Relaxed structures: Hg3SSe2

A uniaxial stress strained Hg3SSe2 along [0001]. Positive strain is tensile. The atoms and the rest of the lattice relaxed, so that the only stress is the imposed one.

Hg3SSe2 (P3m1), relaxed in GAM (VASP):
{"group": "P3m1", "cell": {"a": 4.448, "c": 21.902}, "sites": [["Hg", "1a", 0, 0, 0.1617], ["Hg", "1a", 0, 0, 0.5055], ["Hg", "1a", 0, 0, 0.8338], ["Hg", "1c", "2/3", "1/3", 0.3336], ["Hg", "1c", "2/3", "1/3", 0.6766], ["Hg", "1c", "2/3", "1/3", 0.9905], ["S", "1a", 0, 0, 0.9546], ["S", "1c", "2/3", "1/3", 0.7973], ["Se", "1a", 0, 0, 0.2886], ["Se", "1a", 0, 0, 0.6318], ["Se", "1c", "2/3", "1/3", 0.1174], ["Se", "1c", "2/3", "1/3", 0.4603]]}

Hg3SSe2 (P3m1), -2% uniaxial strain along [0001], relaxed in r2SCAN (VASP):
{"group": "P3m1", "cell": {"a": 4.345, "c": 20.784}, "sites": [["Hg", "1a", 0, 0, 0.1612], ["Hg", "1a", 0, 0, 0.5037], ["Hg", "1a", 0, 0, 0.8321], ["Hg", "1c", "2/3", "1/3", 0.3325], ["Hg", "1c", "2/3", "1/3", 0.6748], ["Hg", "1c", "2/3", "1/3", 0.9896], ["S", "1a", 0, 0, 0.9565], ["S", "1c", "2/3", "1/3", 0.7986], ["Se", "1a", 0, 0, 0.2901], ["Se", "1a", 0, 0, 0.6322], ["Se", "1c", "2/3", "1/3", 0.1192], ["Se", "1c", "2/3", "1/3", 0.4612]]}

Hg3SSe2 (P3m1), -2% uniaxial strain along [0001], relaxed in PBEsol (VASP):
{"group": "P3m1", "cell": {"a": 4.311, "c": 20.611}, "sites": [["Hg", "1a", 0, 0, 0.1612], ["Hg", "1a", 0, 0, 0.5038], ["Hg", "1a", 0, 0, 0.832], ["Hg", "1c", "2/3", "1/3", 0.3325], ["Hg", "1c", "2/3", "1/3", 0.675], ["Hg", "1c", "2/3", "1/3", 0.9894], ["S", "1a", 0, 0, 0.9564], ["S", "1c", "2/3", "1/3", 0.7988], ["Se", "1a", 0, 0, 0.29], ["Se", "1a", 0, 0, 0.6324], ["Se", "1c", "2/3", "1/3", 0.119], ["Se", "1c", "2/3", "1/3", 0.4612]]}

Hg3SSe2 (P3m1), -2% uniaxial strain along [0001], relaxed in GAM (VASP):
{"group": "P3m1", "cell": {"a": 4.473, "c": 21.462}, "sites": [["Hg", "1a", 0, 0, 0.161], ["Hg", "1a", 0, 0, 0.5044], ["Hg", "1a", 0, 0, 0.8333], ["Hg", "1c", "2/3", "1/3", 0.3326], ["Hg", "1c", "2/3", "1/3", 0.6758], ["Hg", "1c", "2/3", "1/3", 0.9895], ["S", "1a", 0, 0, 0.9557], ["S", "1c", "2/3", "1/3", 0.7983], ["Se", "1a", 0, 0, 0.2895], ["Se", "1a", 0, 0, 0.6325], ["Se", "1c", "2/3", "1/3", 0.1182], ["Se", "1c", "2/3", "1/3", 0.4608]]}

Hg3SSe2 (P3m1), -1% uniaxial strain along [0001], relaxed in r2SCAN (VASP):
{"group": "P3m1", "cell": {"a": 4.331, "c": 20.996}, "sites": [["Hg", "1a", 0, 0, 0.1619], ["Hg", "1a", 0, 0, 0.5042], ["Hg", "1a", 0, 0, 0.8326], ["Hg", "1c", "2/3", "1/3", 0.3331], ["Hg", "1c", "2/3", "1/3", 0.6753], ["Hg", "1c", "2/3", "1/3", 0.9903], ["S", "1a", 0, 0, 0.9559], ["S", "1c", "2/3", "1/3", 0.7979], ["Se", "1a", 0, 0, 0.2896], ["Se", "1a", 0, 0, 0.6316], ["Se", "1c", "2/3", "1/3", 0.1187], ["Se", "1c", "2/3", "1/3", 0.4606]]}

Hg3SSe2 (P3m1), -1% uniaxial strain along [0001], relaxed in PBEsol (VASP):
{"group": "P3m1", "cell": {"a": 4.297, "c": 20.822}, "sites": [["Hg", "1a", 0, 0, 0.1618], ["Hg", "1a", 0, 0, 0.5043], ["Hg", "1a", 0, 0, 0.8325], ["Hg", "1c", "2/3", "1/3", 0.3331], ["Hg", "1c", "2/3", "1/3", 0.6755], ["Hg", "1c", "2/3", "1/3", 0.9901], ["S", "1a", 0, 0, 0.9559], ["S", "1c", "2/3", "1/3", 0.7981], ["Se", "1a", 0, 0, 0.2895], ["Se", "1a", 0, 0, 0.6317], ["Se", "1c", "2/3", "1/3", 0.1185], ["Se", "1c", "2/3", "1/3", 0.4606]]}

Hg3SSe2 (P3m1), -1% uniaxial strain along [0001], relaxed in GAM (VASP):
{"group": "P3m1", "cell": {"a": 4.46, "c": 21.681}, "sites": [["Hg", "1a", 0, 0, 0.1613], ["Hg", "1a", 0, 0, 0.5051], ["Hg", "1a", 0, 0, 0.8335], ["Hg", "1c", "2/3", "1/3", 0.3332], ["Hg", "1c", "2/3", "1/3", 0.6762], ["Hg", "1c", "2/3", "1/3", 0.9901], ["S", "1a", 0, 0, 0.9551], ["S", "1c", "2/3", "1/3", 0.7978], ["Se", "1a", 0, 0, 0.289], ["Se", "1a", 0, 0, 0.6322], ["Se", "1c", "2/3", "1/3", 0.1177], ["Se", "1c", "2/3", "1/3", 0.4607]]}

Hg3SSe2 (P3m1), +1% uniaxial strain along [0001], relaxed in r2SCAN (VASP):
{"group": "P3m1", "cell": {"a": 4.303, "c": 21.42}, "sites": [["Hg", "1a", 0, 0, 0.1631], ["Hg", "1a", 0, 0, 0.5053], ["Hg", "1a", 0, 0, 0.8337], ["Hg", "1c", "2/3", "1/3", 0.3343], ["Hg", "1c", "2/3", "1/3", 0.6762], ["Hg", "1c", "2/3", "1/3", 0.9916], ["S", "1a", 0, 0, 0.9547], ["S", "1c", "2/3", "1/3", 0.7966], ["Se", "1a", 0, 0, 0.2886], ["Se", "1a", 0, 0, 0.6304], ["Se", "1c", "2/3", "1/3", 0.1177], ["Se", "1c", "2/3", "1/3", 0.4595]]}

Hg3SSe2 (P3m1), +1% uniaxial strain along [0001], relaxed in PBEsol (VASP):
{"group": "P3m1", "cell": {"a": 4.269, "c": 21.242}, "sites": [["Hg", "1a", 0, 0, 0.163], ["Hg", "1a", 0, 0, 0.5053], ["Hg", "1a", 0, 0, 0.8336], ["Hg", "1c", "2/3", "1/3", 0.3342], ["Hg", "1c", "2/3", "1/3", 0.6764], ["Hg", "1c", "2/3", "1/3", 0.9913], ["S", "1a", 0, 0, 0.9548], ["S", "1c", "2/3", "1/3", 0.7968], ["Se", "1a", 0, 0, 0.2886], ["Se", "1a", 0, 0, 0.6306], ["Se", "1c", "2/3", "1/3", 0.1176], ["Se", "1c", "2/3", "1/3", 0.4596]]}

Hg3SSe2 (P3m1), +1% uniaxial strain along [0001], relaxed in GAM (VASP):
{"group": "P3m1", "cell": {"a": 4.437, "c": 22.119}, "sites": [["Hg", "1a", 0, 0, 0.1621], ["Hg", "1a", 0, 0, 0.5059], ["Hg", "1a", 0, 0, 0.8341], ["Hg", "1c", "2/3", "1/3", 0.334], ["Hg", "1c", "2/3", "1/3", 0.677], ["Hg", "1c", "2/3", "1/3", 0.9908], ["S", "1a", 0, 0, 0.9542], ["S", "1c", "2/3", "1/3", 0.7969], ["Se", "1a", 0, 0, 0.2883], ["Se", "1a", 0, 0, 0.6315], ["Se", "1c", "2/3", "1/3", 0.117], ["Se", "1c", "2/3", "1/3", 0.46]]}

Hg3SSe2 (P3m1), +2% uniaxial strain along [0001], relaxed in r2SCAN (VASP):
{"group": "P3m1", "cell": {"a": 4.289, "c": 21.633}, "sites": [["Hg", "1a", 0, 0, 0.1637], ["Hg", "1a", 0, 0, 0.5058], ["Hg", "1a", 0, 0, 0.8342], ["Hg", "1c", "2/3", "1/3", 0.3348], ["Hg", "1c", "2/3", "1/3", 0.6767], ["Hg", "1c", "2/3", "1/3", 0.9922], ["S", "1a", 0, 0, 0.9542], ["S", "1c", "2/3", "1/3", 0.7959], ["Se", "1a", 0, 0, 0.2881], ["Se", "1a", 0, 0, 0.6299], ["Se", "1c", "2/3", "1/3", 0.1173], ["Se", "1c", "2/3", "1/3", 0.459]]}

Hg3SSe2 (P3m1), +2% uniaxial strain along [0001], relaxed in PBEsol (VASP):
{"group": "P3m1", "cell": {"a": 4.256, "c": 21.453}, "sites": [["Hg", "1a", 0, 0, 0.1636], ["Hg", "1a", 0, 0, 0.5058], ["Hg", "1a", 0, 0, 0.8341], ["Hg", "1c", "2/3", "1/3", 0.3347], ["Hg", "1c", "2/3", "1/3", 0.6768], ["Hg", "1c", "2/3", "1/3", 0.9919], ["S", "1a", 0, 0, 0.9542], ["S", "1c", "2/3", "1/3", 0.7961], ["Se", "1a", 0, 0, 0.2881], ["Se", "1a", 0, 0, 0.63], ["Se", "1c", "2/3", "1/3", 0.1172], ["Se", "1c", "2/3", "1/3", 0.4591]]}

Hg3SSe2 (P3m1), +2% uniaxial strain along [0001], relaxed in GAM (VASP):
{"group": "P3m1", "cell": {"a": 4.426, "c": 22.338}, "sites": [["Hg", "1a", 0, 0, 0.1624], ["Hg", "1a", 0, 0, 0.5063], ["Hg", "1a", 0, 0, 0.8343], ["Hg", "1c", "2/3", "1/3", 0.3344], ["Hg", "1c", "2/3", "1/3", 0.6773], ["Hg", "1c", "2/3", "1/3", 0.9911], ["S", "1a", 0, 0, 0.9538], ["S", "1c", "2/3", "1/3", 0.7966], ["Se", "1a", 0, 0, 0.288], ["Se", "1a", 0, 0, 0.6312], ["Se", "1c", "2/3", "1/3", 0.1167], ["Se", "1c", "2/3", "1/3", 0.4598]]}

Hg3SSe2 (P3m1), +2% uniaxial strain along [0001], other dimensions held, relaxed in r2SCAN (VASP):
{"group": "P3m1", "cell": {"a": 4.317, "c": 21.633}, "sites": [["Hg", "1a", 0, 0, 0.1634], ["Hg", "1a", 0, 0, 0.5055], ["Hg", "1a", 0, 0, 0.8339], ["Hg", "1c", "2/3", "1/3", 0.3345], ["Hg", "1c", "2/3", "1/3", 0.6764], ["Hg", "1c", "2/3", "1/3", 0.9919], ["S", "1a", 0, 0, 0.9545], ["S", "1c", "2/3", "1/3", 0.7962], ["Se", "1a", 0, 0, 0.2884], ["Se", "1a", 0, 0, 0.6302], ["Se", "1c", "2/3", "1/3", 0.1176], ["Se", "1c", "2/3", "1/3", 0.4593]]}

Hg3SSe2 (P3m1), +2% uniaxial strain along [0001], other dimensions held, relaxed in PBEsol (VASP):
{"group": "P3m1", "cell": {"a": 4.283, "c": 21.453}, "sites": [["Hg", "1a", 0, 0, 0.1633], ["Hg", "1a", 0, 0, 0.5055], ["Hg", "1a", 0, 0, 0.8338], ["Hg", "1c", "2/3", "1/3", 0.3344], ["Hg", "1c", "2/3", "1/3", 0.6765], ["Hg", "1c", "2/3", "1/3", 0.9917], ["S", "1a", 0, 0, 0.9545], ["S", "1c", "2/3", "1/3", 0.7963], ["Se", "1a", 0, 0, 0.2884], ["Se", "1a", 0, 0, 0.6303], ["Se", "1c", "2/3", "1/3", 0.1176], ["Se", "1c", "2/3", "1/3", 0.4594]]}

Hg3SSe2 (P3m1), +2% uniaxial strain along [0001], other dimensions held, relaxed in GAM (VASP):
{"group": "P3m1", "cell": {"a": 4.448, "c": 22.338}, "sites": [["Hg", "1a", 0, 0, 0.1621], ["Hg", "1a", 0, 0, 0.506], ["Hg", "1a", 0, 0, 0.8342], ["Hg", "1c", "2/3", "1/3", 0.3341], ["Hg", "1c", "2/3", "1/3", 0.6771], ["Hg", "1c", "2/3", "1/3", 0.9909], ["S", "1a", 0, 0, 0.954], ["S", "1c", "2/3", "1/3", 0.7967], ["Se", "1a", 0, 0, 0.2882], ["Se", "1a", 0, 0, 0.6314], ["Se", "1c", "2/3", "1/3", 0.1169], ["Se", "1c", "2/3", "1/3", 0.46]]}
